Relaxed structures: W2TiVO8

Biaxial strain was applied to W2TiVO8 in the (001) plane. Positive strain is tensile. Indices refer to the conventional cell of the ordered crystal (Pmmm). The atoms and the rest of the lattice relaxed, so that the only stress is the imposed one.

W2TiVO8 (Pmmm), -3% biaxial strain in the (001) plane, relaxed in PBE (GPAW) (doubtful):
{"group": "Pmmm", "cell": {"a": 2.74, "b": 6.495, "c": 6.971}, "sites": [["O", "2m", 0, 0.2943, 0], ["O", "2n", 0, 0.2065, 0.5], ["O", "2s", 0.5, 0, 0.2136], ["O", "2t", 0.5, 0.5, 0.2878], ["Ti", "1f", 0.5, 0.5, 0], ["V", "1d", 0.5, 0, 0.5], ["W", "1a", 0, 0, 0], ["W", "1g", 0, 0.5, 0.5]]}

W2TiVO8 (Pmmm), -1.5% biaxial strain in the (001) plane, relaxed in PBE (GPAW) (doubtful):
{"group": "Pmmm", "cell": {"a": 2.783, "b": 6.595, "c": 6.934}, "sites": [["O", "2m", 0, 0.294, 0], ["O", "2n", 0, 0.2073, 0.5], ["O", "2s", 0.5, 0, 0.2124], ["O", "2t", 0.5, 0.5, 0.289], ["Ti", "1f", 0.5, 0.5, 0], ["V", "1d", 0.5, 0, 0.5], ["W", "1a", 0, 0, 0], ["W", "1g", 0, 0.5, 0.5]]}

W2TiVO8 (Pmmm), +1.5% biaxial strain in the (001) plane, relaxed in PBE (GPAW) (doubtful):
{"group": "Pmmm", "cell": {"a": 2.867, "b": 6.796, "c": 6.853}, "sites": [["O", "2m", 0, 0.2934, 0], ["O", "2n", 0, 0.2094, 0.5], ["O", "2s", 0.5, 0, 0.21], ["O", "2t", 0.5, 0.5, 0.292], ["Ti", "1f", 0.5, 0.5, 0], ["V", "1d", 0.5, 0, 0.5], ["W", "1a", 0, 0, 0], ["W", "1g", 0, 0.5, 0.5]]}

W2TiVO8 (Pmmm), +3% biaxial strain in the (001) plane, relaxed in PBE (GPAW) (doubtful):
{"group": "Pmmm", "cell": {"a": 2.91, "b": 6.808, "c": 6.897}, "sites": [["O", "2o", 0.5, 0.2087, 0], ["O", "2p", 0.5, 0.2938, 0.5], ["O", "2q", 0, 0, 0.2932], ["O", "2r", 0, 0.5, 0.2108], ["Ti", "1d", 0.5, 0, 0.5], ["V", "1f", 0.5, 0.5, 0], ["W", "1a", 0, 0, 0], ["W", "1g", 0, 0.5, 0.5]]}

W2TiVO8 (Pmmm), +3% biaxial strain in the (001) plane, other dimensions held, relaxed in PBE (GPAW) (doubtful):
{"group": "Pmmm", "cell": {"a": 2.91, "b": 6.894, "c": 6.897}, "sites": [["O", "2o", 0.5, 0.2077, 0], ["O", "2p", 0.5, 0.2945, 0.5], ["O", "2q", 0, 0, 0.2934], ["O", "2r", 0, 0.5, 0.2105], ["Ti", "1d", 0.5, 0, 0.5], ["V", "1f", 0.5, 0.5, 0], ["W", "1a", 0, 0, 0], ["W", "1g", 0, 0.5, 0.5]]}
